Na2TiWO6 (R3)

Na2TiWO6 was derived from Li2TiWO6 (R3; itself made from LiNbO3 by substitution) by replacing Li by Na.

How was it computed?
VASP relaxed the cell in PBE, with PBE PAW potentials (O, Na_pv, Ti_sv, W_sv), a 520 eV cutoff, Gaussian smearing of 0.02 eV. That geometry also served for the hybrid HSE06 (VASP). A copy was also relaxed with the machine-learned potential PET-OMAD-S.

Computing times, on virtual CPUs of a shared server
Method | k-points | One run
PBE (VASP) | 6×6×6 | 2.1 min on 1 CPU
HSE06 (VASP) | 3×3×3 | 6.2 min on 2 CPUs
PET-OMAD-S | n/a | under 1 s on 1 CPU
One run is the wall time to compute the 10-atom cell from scratch, at fixed geometry with those k-points, plus any analysis of its bands, orbitals and charges, which differs between methods.

Spin-orbit coupling is left out of the properties listed below, though the crystal holds W.

Where are the atoms?
The crystal is trigonal (R3). Its primitive cell in extended XYZ format, in Å:
10
Lattice="2.7274 -1.5747 -4.5205 -2.7274 -1.5747 -4.5205 0 3.1493 -4.5205" pbc="T T T"
Na 0 0 -3.463
Na 0 0 -10.263
O -1.225 -1.056 -5.472
O -0.302 1.589 -5.472
O 1.527 -0.533 -5.472
O 0.294 -1.595 -7.759
O 1.235 1.052 -7.759
O -1.529 0.543 -7.759
Ti 0 0 -6.846
W 0 0 -13.558

Na has 6 O at 2.44 to 2.58 Å; Ti has 6 O at 1.86 to 2.12 Å; W has 6 O at 1.85 to 2.03 Å.

What is known of its stability?
At 0 K, PET-OMAD-S finds no imaginary vibration in a supercell of 80 atoms.

What does the calculation predict?
Property | Method and value
Band gap (eV) | PBE gives 2.25, HSE06 gives 3.45
Formation energy (eV/atom) | PBE gives −2.418
Volume per atom (Å³) | PBE gives 11.65, PET-OMAD-S gives 11.26
Bulk modulus (GPa) | PET-OMAD-S gives 117
Harmonic-mean electron mass (m_e) | PBE gives 0.913

In PBE the gap is nearly direct; the valence edge is mainly O p; the conduction edge is mainly Ti d and W d.